Crystal record: Pt2ZnPb2 (P-3m1)

This crystal was built from Pt2ZnGa2 (P-3m1) by replacing Ga by Pb.

We optimised the atoms and lattice with plane-wave PBEsol in our DFT code, keeping the symmetry. For comparison we relaxed it with the hybrid HSE06 (our DFT code), the hybrid HISS+SOC (our DFT code) and the machine-learned potential PET-OMat-S.

Computing times, on virtual CPUs of a shared AMD EPYC server
Method | k-points | One run
PBEsol (our DFT code) | 11×11×8 | 39 s on 1 CPU
r2SCAN (our DFT code) | 11×11×8 | 37 s on 1 CPU
TM (VASP) | 11×11×8 | not given
HSE06 (our DFT code) | 9×9×7 | 45 s on 8 CPUs
HISS+SOC (our DFT code) | 9×9×7 | 3.1 min on 16 CPUs
PET-OMat-S | n/a | under 1 s on 1 CPU
One run is the wall time to compute the 5-atom cell from scratch, at fixed geometry with those k-points, plus any analysis of its bands, orbitals and charges, which differs between methods.

The cell's proportions changed by 26% as it relaxed. PBEsol: This metal's shear constants change too much with the k-mesh or smearing to give. HSE06 tends to make a metal's bands too wide and its moments too large, so a GGA is often nearer to measurement. HISS+SOC tends to make a metal's bands too wide and its moments too large, so a GGA is often nearer to measurement. HISS is a doubly range-separated hybrid on PBE, with exact exchange only at middle range. The density of states is a broadened average over interpolated bands, and can be 20% or more from the value at the Fermi level itself.

The crystal is trigonal (P-3m1). Its primitive cell in POSCAR format:
Pt2ZnPb2
1.0
4.3032 0 0
-2.1516 3.7266 0
0 0 6.6689
Zn Pb Pt
1 2 2
Direct
0 0 0
0.3333 0.6667 0.6753
0.6667 0.3333 0.3247
0.3333 0.6667 0.1193
0.6667 0.3333 0.8807

Property | Method and value
Formation energy (eV/atom) | PBEsol gives −0.210, HSE06 gives −0.333, PET-OMat-S gives −0.243
Volume per atom (Å³) | PBEsol gives 21.39, HSE06 gives 21.83, HISS+SOC gives 21.50, PET-OMat-S gives 22.88
Bulk modulus (GPa) | PBEsol gives 72, HSE06 gives 52, PET-OMat-S gives 51
Density of states at E_F (states/eV per atom) | PBEsol gives 0.42, HSE06 gives 0.36, HISS+SOC gives 0.35
Highest phonon at Γ (cm⁻¹) | PBEsol gives 204, HSE06 gives 187, PET-OMat-S gives 190

It has no band gap in PBEsol, and the states at the Fermi level are mainly Pb p and Pt d. It has none in HSE06 or HISS+SOC either.

At 0 K, PBEsol finds no imaginary vibration at the zone centre.